Relaxed structures: Ga3PSb2

One point defect at a time was put into Ga3PSb2: P-on-Ga antisite (site 1 of 6); Sb vacancy (site 3 of 4). The perfect cell has 36 atoms. Its lattice was held, and the atoms relaxed.

Ga3PSb2 (P3m1), relaxed in PBE (VASP):
{"group": "P3m1", "cell": {"a": 4.22, "c": 20.895}, "sites": [["Ga", "1a", 0, 0, 0.1859], ["Ga", "1a", 0, 0, 0.4802], ["Ga", "1a", 0, 0, 0.8327], ["Ga", "1b", "1/3", "2/3", 0.009], ["Ga", "1b", "1/3", "2/3", 0.3331], ["Ga", "1b", "1/3", "2/3", 0.6564], ["P", "1a", 0, 0, 0.3661], ["P", "1b", "1/3", "2/3", 0.2174], ["Sb", "1a", 0, 0, 0.056], ["Sb", "1a", 0, 0, 0.7044], ["Sb", "1b", "1/3", "2/3", 0.5288], ["Sb", "1b", "1/3", "2/3", 0.8802]]}

A neutral P-on-Ga antisite (site 1 of 6) in Ga3PSb2 (P3m1), 36-atom cell, relaxed in PBE (VASP):
{"group": "P31m", "cell": {"a": 7.309, "c": 20.895}, "sites": [["Ga", "1a", 0, 0, 0.5193], ["Ga", "1a", 0, 0, 0.8134], ["Ga", "2b", "1/3", "2/3", 0.1693], ["Ga", "2b", "1/3", "2/3", 0.5219], ["Ga", "2b", "1/3", "2/3", 0.8126], ["Ga", "3c", 0, 0.6657, 0.9875], ["Ga", "3c", 0, 0.6674, 0.3462], ["Ga", "3c", 0, 0.6675, 0.6671], ["P", "1a", 0, 0, 0.1634], ["P", "1a", 0, 0, 0.6337], ["P", "2b", "1/3", "2/3", 0.6354], ["P", "3c", 0, 0.667, 0.7825], ["Sb", "1a", 0, 0, 0.3012], ["Sb", "1a", 0, 0, 0.9427], ["Sb", "2b", "1/3", "2/3", 0.2981], ["Sb", "2b", "1/3", "2/3", 0.9418], ["Sb", "3c", 0, 0.6637, 0.4733], ["Sb", "3c", 0, 0.6684, 0.1159]]}

A neutral Sb vacancy (site 3 of 4) in Ga3PSb2 (P3m1), 36-atom cell, relaxed in PBE (VASP):
{"group": "P31m", "cell": {"a": 7.309, "c": 20.895}, "sites": [["Ga", "1a", 0, 0, 0.4856], ["Ga", "1a", 0, 0, 0.6625], ["Ga", "1a", 0, 0, 0.9861], ["Ga", "2b", "1/3", "2/3", 0.3312], ["Ga", "2b", "1/3", "2/3", 0.6614], ["Ga", "2b", "1/3", "2/3", 0.9919], ["Ga", "3c", 0, 0.3262, 0.1695], ["Ga", "3c", 0, 0.3322, 0.511], ["Ga", "3c", 0, 0.3349, 0.81], ["P", "1a", 0, 0, 0.7787], ["P", "2b", "1/3", "2/3", 0.7777], ["P", "3c", 0, 0.3339, 0.6269], ["Sb", "1a", 0, 0, 0.1134], ["Sb", "2b", "1/3", "2/3", 0.1208], ["Sb", "2b", "1/3", "2/3", 0.4602], ["Sb", "3c", 0, 0.2789, 0.2971], ["Sb", "3c", 0, 0.337, 0.9408]]}
